Relaxed structures: AuInSn2

Films of AuInSn2 with (110) faces were cut to different thicknesses. Each has the bulk's composition, and bare surfaces. Indices refer to the conventional cell of the ordered crystal (P4/mmm). The in-plane lattice was held at the bulk's, and all atoms relaxed.

The (110) surface of AuInSn2 (P4/mmm), 4.8 Å film, relaxed in PBEsol (GPAW):
8
Lattice="8.1342 0 0 0 4.8061 0 0 0 15.4192" pbc="T T F"
Sn 2.482 2.403 6.435
Sn 5.653 2.403 6.435
Au 4.067 0 6.475
In 0 0 6.551
In 0 2.403 8.868
Au 4.067 2.403 8.944
Sn 2.482 0 8.984
Sn 5.653 0 8.984

The (110) surface of AuInSn2 (P4/mmm), 7.3 Å film, relaxed in PBEsol (GPAW):
12
Lattice="8.1342 0 0 0 4.8061 0 0 0 17.8384" pbc="T T F"
In 0 0 6.408
Sn 2.498 2.403 6.423
Sn 5.637 2.403 6.423
Au 4.067 0 6.75
Sn 2.19 0 8.919
Sn 5.945 0 8.919
In 0 2.403 8.919
Au 4.067 2.403 8.919
Au 4.067 0 11.089
In 0 0 11.431
Sn 2.498 2.403 11.416
Sn 5.637 2.403 11.416

The (110) surface of AuInSn2 (P4/mmm), 9.7 Å film, relaxed in PBEsol (GPAW):
16
Lattice="8.1342 0 0 0 4.8061 0 0 0 20.2576" pbc="T T F"
In 0 0 6.433
Au 4.067 0 6.646
Sn 2.489 2.403 6.615
Sn 5.645 2.403 6.615
In 0 2.403 8.847
Sn 2.197 0 8.917
Sn 5.937 0 8.917
Au 4.067 2.403 9.125
Au 4.067 0 11.133
Sn 2.197 2.403 11.34
Sn 5.937 2.403 11.34
In 0 0 11.41
Sn 2.489 0 13.643
Sn 5.645 0 13.643
Au 4.067 2.403 13.611
In 0 2.403 13.825
